Crystal record: NbVAu8Ag2 (P4/mmm)

This crystal was built from NbAu4Ag (P4/mmm) by making a 1 + 1 superlattice of Nb and Ta (001) planes, then replacing Ta by V.

Structure relaxed by PBEsol in the program VASP. Relaxed separately: the machine-learned potential PET-OMat-S.

Computing times, on virtual CPUs of a shared AMD EPYC server
Method | k-points | One run
PBEsol (VASP) | 10×10×1 | not given
r2SCAN (Quantum ESPRESSO) | 10×10×1 | 5.2 min on 12 CPUs
r2SCAN-L (VASP) | 10×10×1 | not given
PET-OMat-S | n/a | under 1 s on 1 CPU
One run is the wall time to compute the 12-atom cell from scratch, at fixed geometry with those k-points, plus any analysis of its bands, orbitals and charges, which differs between methods.

The density of states is a broadened average over interpolated bands, and can be 20% or more from the value at the Fermi level itself.

data_NbVAu8Ag2
_symmetry_space_group_name_H-M 'P4/mmm'
_symmetry_Int_Tables_number 123
_cell_length_a 2.845
_cell_length_b 2.845
_cell_length_c 24.523
_cell_angle_alpha 90
_cell_angle_beta 90
_cell_angle_gamma 90
loop_
_atom_site_label
_atom_site_fract_x
_atom_site_fract_y
_atom_site_fract_z
V1 0 0 0
Nb1 0 0 0.5
Ag1 0.5 0.5 0.2462
Au1 0 0 0.1622
Au2 0 0 0.3302
Au3 0.5 0.5 0.0747
Au4 0.5 0.5 0.4175

Formation energy (eV/atom): PBEsol gives −0.068, PET-OMat-S gives −0.069
Volume per atom (Å³): PBEsol gives 16.55, PET-OMat-S gives 17.54
Bulk modulus (GPa): PET-OMat-S gives 123
Density of states within 0.4 eV of E_F (states/eV per atom): PBEsol gives 0.53

It has no band gap in PBEsol.

At 0 K, PET-OMat-S finds it unstable, with imaginary vibration in a supercell of 48 atoms (down to 39i cm⁻¹).